Tetragonal LuInP2O8 from first principles

LuInP2O8 was modelled from LuPO4 (I41/amd) by replacing 50% of the Lu by In in an ordered pattern.

The geometry is from r2SCAN (VASP, 520 eV cutoff) under symmetry constraints. Single-point runs followed with the hybrid HSE06 (VASP). Values from PBEsol (VASP) follow a separate relaxation.

Computing times, on virtual CPUs of a shared Intel Xeon server
Method | k-points | One run
r2SCAN (VASP) | 5×5×5 | 4.2 min on 1 CPU
PBEsol (VASP) | 5×5×5 | 2.2 min on 1 CPU
LAK (VASP) | 5×5×5 | 2.8 min on 2 CPUs
RS-DDH (VASP) | 3×3×3 | 5.1 min on 6 CPUs
HSE06 (VASP) | 3×3×3 | 6.7 min on 6 CPUs
HSE06+BSE (VASP) | 5×5×5 | 14 min on 16 CPUs
One run is the wall time to compute the 12-atom cell from scratch, at fixed geometry with those k-points, plus any analysis of its bands, orbitals and charges, which differs between methods. One run of RS-DDH (VASP) leaves out the run for its permittivity. The time of a method with +BSE in its name includes its semilocal bands and screening, but not the run whose gap it borrows.

The formation energy's elemental references include orthorhombic P. The thermal expansion is from quasi-harmonic theory to first order, for the perfect crystal. Against 74 measured crystals, r2SCAN's mean coefficient was typically 10% off, and one time in ten 30% or more. PBEsol's was no worse, at 9% and 21%. The phonons were computed in supercells, with k-meshes of their own. The learned potential's expansion is only a rough guide: typically 10% off PBEsol's, and at times a third or more.

The crystal is tetragonal (I-4m2). Its primitive cell in extended XYZ format, in Å:
12
Lattice="-3.3759 3.3759 2.9646 3.3759 -3.3759 2.9646 3.3759 3.3759 -2.9646" pbc="T T T"
O 3.376 2.178 -0.968
O 3.376 1.191 2.456
O 4.567 0 0.509
O 2.178 3.376 0.968
O 0 1.198 1.996
O 3.376 -1.191 2.456
O 2.185 0 0.509
O 1.198 0 3.933
P 0 0 2.965
P 3.376 0 1.482
In 0 3.376 1.482
Lu 0 0 0

At 0 K, r2SCAN finds no imaginary vibration at the zone centre.

Band gap (eV): r2SCAN gives 4.31, HSE06 gives 5.49, PBEsol gives 3.53
Formation energy (eV/atom): r2SCAN gives −2.785, PBEsol gives −2.589
Volume per atom (Å³): r2SCAN gives 11.26, PBEsol gives 11.28
Mean linear thermal expansion coefficient at 300 K (10⁻⁶/K): r2SCAN gives 5.15, PBEsol gives 5.45

In r2SCAN the gap is direct; the valence edge is mainly O p; the conduction edge is mainly In s and O s. Excitons were added by the Bethe-Salpeter equation (HSE06+BSE, in VASP), on PBEsol bands moved rigidly to the gap of HSE06. The equation's k-mesh and limited bands can put its refractive index 5% off, or 10% near the absorption edge. HSE06's gap is often 1 to 3 eV too narrow in a wide-gap crystal, and about 1 eV in a thin film, which puts the excitons too low by as much, and an index up to 15% too high. In HSE06+BSE, the mean refractive index at 589 nm is 1.87.